WTa5Ti2 (P-4m2)

This crystal was built from WMo5Al2 (P-4m2) by replacing Mo by Ta, then replacing Al by Ti.

r2SCAN: meta-GGA DFT (our DFT code), gave the structure
HSE06: hybrid DFT (our DFT code), relaxed for itself
PBEsol: plane-wave DFT (our DFT code), relaxed for itself
RPA@r2SCAN: random-phase approximation (VASP), at the r2SCAN geometry

Computing times, on virtual CPUs of a shared AMD EPYC server
Method | k-points | One run
r2SCAN (our DFT code) | 8×8×8 | 1.8 min on 1 CPU
PBEsol (our DFT code) | 8×8×8 | 60 s on 1 CPU
HSE06 (our DFT code) | 7×7×7 | 56 s on 8 CPUs
RPA@r2SCAN (VASP) | n/a | not given
One run is the wall time to compute the 8-atom cell from scratch, at fixed geometry with those k-points, plus any analysis of its bands, orbitals and charges, which differs between methods. The RPA's time for a cell covers about twenty starts of its program, on the primitive cell and several k-meshes, which count as one run.

The RPA's numerical error is about 5 meV per atom in a crystal with a clear gap and 15 in one without, or at times three times that, so it doesn't resolve smaller differences. HSE06 tends to make a metal's bands too wide and its moments too large, so a GGA is often nearer to measurement. The density of states is a broadened average over interpolated bands, and can be 20% or more from the value at the Fermi level itself.

Property | Method and value
Formation energy (eV/atom) | r2SCAN gives 0.028, HSE06 gives 0.015, PBEsol gives 0.039, RPA@r2SCAN gives 0.048
Volume per atom (Å³) | r2SCAN gives 17.66, HSE06 gives 17.63, PBEsol gives 17.30
Bulk modulus (GPa) | r2SCAN gives 196, HSE06 gives 201, PBEsol gives 199
Density of states at E_F (states/eV per atom) | r2SCAN gives 0.90, HSE06 gives 0.75, PBEsol gives 1.00
Shear modulus (GPa) | r2SCAN gives 60, HSE06 gives 55, PBEsol gives 58
Debye temperature from elasticity (K) | r2SCAN gives 268, HSE06 gives 257, PBEsol gives 262

It has no band gap in r2SCAN, and the states at the Fermi level are mainly Ta d and Ti d. It has none in HSE06 either.

At 0 K, PBEsol finds no imaginary vibration at the zone centre. In r2SCAN it is unstable against its elements.

The crystal is tetragonal (P-4m2). Its primitive cell in extended XYZ format, in Å:
8
Lattice="5.2143 0 0 0 5.2143 0 0 0 5.1975" pbc="T T T"
Ti 0 2.607 3.888
Ti 2.607 0 1.309
Ta 0 0 2.599
Ta 1.303 2.607 1.28
Ta 2.607 3.911 3.917
Ta 3.911 2.607 1.28
Ta 2.607 1.303 3.917
W 0 0 0